Hexagonal TaNb5N6 from first principles

The starting structure is that of NbN (P6_3/mmc), with 1/6 of the Nb replaced by Ta in one ordered arrangement.

How was it computed?
The geometry is from PBE (VASP, 520 eV cutoff) under symmetry constraints. Values from the machine-learned potential MACE-MPA-0 follow a separate relaxation.

Computing times, on virtual CPUs of a shared server
Method | k-points | One run
PBE (VASP) | 12×12×2 | not given
r2SCAN (GPAW) | 12×12×2 | 10 min on 8 CPUs
MACE-MPA-0 | n/a | under 1 s on 1 CPU
One run is the wall time to compute the 12-atom cell from scratch, at fixed geometry with those k-points, plus any analysis of its bands, orbitals and charges, which differs between methods.

The density of states is a broadened average over interpolated bands, and can be 20% or more from the value at the Fermi level itself.

What does the calculation predict?
Method | Formation energy (eV/atom) | Volume per atom (Å³) | Bulk modulus (GPa) | Density of states within 0.4 eV of E_F (states/eV per atom)
PBE | −1.138 | 10.72 | n/a | 0.21
MACE-MPA-0 | −1.104 | 10.86 | 348 | n/a

It has no band gap in PBE, and the states at the Fermi level are mainly Nb d.

What is known of its stability?
At 0 K, MACE-MPA-0 finds no imaginary vibration in a supercell of 48 atoms.

Where are the atoms?
data_TaNb5N6
_symmetry_space_group_name_H-M 'P-6m2'
_symmetry_Int_Tables_number 187
_cell_length_a 2.981
_cell_length_b 2.981
_cell_length_c 16.721
_cell_angle_alpha 90
_cell_angle_beta 90
_cell_angle_gamma 120
loop_
_atom_site_label
_atom_site_fract_x
_atom_site_fract_y
_atom_site_fract_z
N1 0.6667 0.3333 0.0832
N2 0.6667 0.3333 0.2497
N3 0.6667 0.3333 0.4169
Nb1 0.3333 0.6667 0
Nb2 0 0 0.1664
Nb3 0.3333 0.6667 0.3327
Ta1 0 0 0.5